Relaxed structures: Te

Films of Te with (10-11) faces were cut to different thicknesses. Each has the bulk's composition, and bare surfaces. The in-plane lattice was held at the bulk's, and all atoms relaxed.

Te (P3221), relaxed in LDA (VASP):
{"group": "P3_221", "cell": {"a": 4.285, "c": 5.935}, "sites": [["Te", "3a", 0, 0.2876, "1/3"]]}

The (10-11) surface of Te (P3221), 5.3 Å film, relaxed in LDA (VASP):
5
Lattice="4.2846 0 0 -2.1423 7 0 0 0 16.9164" pbc="T T F"
Te 2.815 1.416 6.612
Te 2.814 4.033 7.293
Te 0.672 0.301 8.458
Te 0.672 3.57 9.623
Te 0.673 6.186 10.305

The (10-11) surface of Te (P3221), 8.5 Å film, relaxed in LDA (VASP):
8
Lattice="4.2846 0 0 -2.1423 7 0 0 0 20.0857" pbc="T T F"
Te 2.831 1.483 6.647
Te 2.831 4.087 7.415
Te 0.687 0.253 8.522
Te 0.687 3.359 9.696
Te 0.687 6.219 10.39
Te 2.829 2.325 11.563
Te -1.453 5.491 12.671
Te 0.689 1.095 13.438

The (10-11) surface of Te (P3221), 11.6 Å film, relaxed in LDA (VASP):
11
Lattice="4.2846 0 0 -2.1423 7 0 0 0 23.2551" pbc="T T F"
Te 2.837 1.303 6.612
Te 2.837 3.92 7.365
Te 0.695 0.163 8.467
Te 0.695 3.341 9.635
Te 0.695 6.112 10.365
Te 2.837 2.277 11.628
Te -1.447 5.443 12.89
Te 0.695 1.213 13.62
Te 0.695 4.392 14.788
Te 2.837 0.634 15.89
Te 2.837 3.251 16.643

The (10-11) surface of Te (P3221), 14.8 Å film, relaxed in LDA (VASP):
14
Lattice="4.2846 0 0 -2.1423 7 0 0 0 26.4245" pbc="T T F"
Te 2.842 1.403 6.726
Te 2.841 4.05 7.436
Te 0.699 0.242 8.551
Te 0.699 3.394 9.71
Te 0.699 6.212 10.467
Te 2.841 2.324 11.593
Te -1.443 5.4 12.862
Te 0.699 1.13 13.562
Te 0.699 4.206 14.832
Te 2.842 0.318 15.958
Te 2.842 3.136 16.714
Te -1.443 6.288 17.873
Te 0.699 2.48 18.988
Te 0.699 5.127 19.698
